Crystal record: Cu4Zr2Te5S (Cm)

This crystal was modelled from Cu2ZrTe3 (C2/m) by replacing 16.7% of the Te by S in an ordered pattern.

r2SCAN: meta-GGA DFT (VASP), gave the structure
HSE06: hybrid DFT (VASP), at the r2SCAN geometry
PBEsol: plane-wave DFT (VASP), relaxed for itself
PET-OMAD-S: machine-learned potential, relaxed for itself

Computing times, on virtual CPUs of a shared Intel Xeon server
Method | k-points | One run
r2SCAN (VASP) | 7×4×7 | not given
r2SCAN (GPAW) | 7×4×7 | 17 min on 8 CPUs
PBEsol (VASP) | 7×4×7 | not given
HSE06 (VASP) | 4×2×4 | not given
PET-OMAD-S | n/a | under 1 s on 1 CPU
One run is the wall time to compute the 12-atom cell from scratch, at fixed geometry with those k-points, plus any analysis of its bands, orbitals and charges, which differs between methods.

Spin-orbit coupling is left out of the properties listed below, though the crystal holds Te. The formation energy's elemental references include the S8 molecule.

Property | Method and value
Band gap (eV) | r2SCAN gives 0.27, HSE06 gives 0.66, PBEsol gives 0.00
Formation energy (eV/atom) | r2SCAN gives −0.689, PBEsol gives −0.575, PET-OMAD-S gives −0.566
Volume per atom (Å³) | r2SCAN gives 24.51, PBEsol gives 23.31, PET-OMAD-S gives 23.37
Bulk modulus (GPa) | PET-OMAD-S gives 46

At 0 K, PET-OMAD-S finds no imaginary vibration in a supercell of 24 atoms.

Monoclinic, Cm (No. 8), with a = 20.094 Å, b = 4.052 Å, c = 7.310 Å, β = 98.7°
Cu 2a (0.0481, 0, 0.162), 2a (0.9581, 0, 0.852), 2a (0.2881, 0, 0.562), 2a (0.7152, 0, 0.411)
Zr 2a (0.3536, 0, 0.938), 2a (0.6383, 0, 0.040)
S 2a (0.0795, 0, 0.877)
Te 2a (0.9175, 0, 0.176), 2a (0.2476, 0, 0.207), 2a (0.7484, 0, 0.768), 2a (0.4208, 0, 0.636), 2a (0.5848, 0, 0.370)